Tetragonal PdPt2Cu from first principles

This crystal was built from RuPt2Cu (P4/mmm; itself made from Pt2CuAl by substitution) by replacing Ru by Pd.

Method
The geometry is from PBE (VASP, 500 eV cutoff) under symmetry constraints. Values from the machine-learned potential PET-OMat-S follow a separate relaxation.

Computing times, on virtual CPUs of a shared server
Method | k-points | One run
PBE (VASP) | 9×9×9 | not given
r2SCAN (GPAW) | 9×9×9 | 7.4 min on 4 CPUs
PET-OMat-S | n/a | under 1 s on 1 CPU
One run is the wall time to compute the 4-atom cell from scratch, at fixed geometry with those k-points, plus any analysis of its bands, orbitals and charges, which differs between methods.

The plasma energy is the unscreened one, from the bands' slopes on the Fermi surface, which was sampled on a fine grid of its own, and not on the k-mesh. It is not the plasmon's energy, which is shifted by transitions between bands. Among metals that have been measured, Drude fits to optical data mostly come within 10% of such values for simple and noble metals. They are up to about 40% lower for transition metals and their compounds, and lower still for strongly correlated ones. The mean over directions is a root mean square. Spin-orbit coupling can matter with Pt: in tests on metals with 5d elements, it lowered the plasma energy by 5% typically and 17% at most. The product ρλ of resistivity and mean free path follows from the Fermi surface alone, which was sampled on a fine grid of its own, and not on the k-mesh. It assumes one mean free path λ for all electrons, and gives neither ρ nor λ by itself. The smaller it is, the less resistivity a thin film's or wire's surfaces add. As a guide to real films it is rough: among metals that have been measured, fits to resistivity against thickness match it for some, and are larger for most, at times tenfold. The mean over directions is a harmonic one. Spin-orbit coupling can matter with Pt: in tests on W and Pt, it raised ρλ by 10 to 25%.

Structure
The crystal is tetragonal, P4/mmm (No. 123), with a = 3.882 Å, c = 3.895 Å. Its sites are Cu 1c (1/2, 1/2, 0); Pd 1a (0, 0, 0); Pt 2e (0, 1/2, 1/2).

Properties
Method | Formation energy (eV/atom) | Volume per atom (Å³) | Drude plasma energy (mean over directions), in eV | Resistivity times mean free path, ρλ (mean over directions), in 10⁻¹⁶ Ω m²
PBE | −0.099 | 14.67 | 6.47 | 6.34
PET-OMat-S | −0.102 | 14.63 | n/a | n/a

It has no band gap in PBE, and the states at the Fermi level are mainly Pt d and Pd d.

Stability
At 0 K, PBE finds no imaginary vibration at the zone centre.